Relaxed structures: TiCo

In TiCo, every Ti atom was replaced by Be or Hf. Each began in the structure of TiCo, and the atoms and the lattice relaxed within its symmetry.

BeCo (Pm-3m), spin-polarized, relaxed in PBE (VASP):
{"group": "Pm-3m", "cell": {"a": 2.592}, "sites": [["Be", "1a", 0, 0, 0], ["Co", "1b", 0.5, 0.5, 0.5]]}

HfCo (Pm-3m), spin-polarized, relaxed in PBE (VASP):
{"group": "Pm-3m", "cell": {"a": 3.158}, "sites": [["Co", "1b", 0.5, 0.5, 0.5], ["Hf", "1a", 0, 0, 0]]}

HfCo (Pm-3m), held on the lattice of TiCo, spin-polarized, relaxed in PBE (VASP):
{"group": "Pm-3m", "cell": {"a": 2.981}, "sites": [["Co", "1b", 0.5, 0.5, 0.5], ["Hf", "1a", 0, 0, 0]]}

HfCo (Pm-3m), held on the lattice of TiCo, spin-polarized, relaxed in PBEsol (GPAW):
{"group": "Pm-3m", "cell": {"a": 2.945}, "sites": [["Co", "1b", 0.5, 0.5, 0.5], ["Hf", "1a", 0, 0, 0]]}
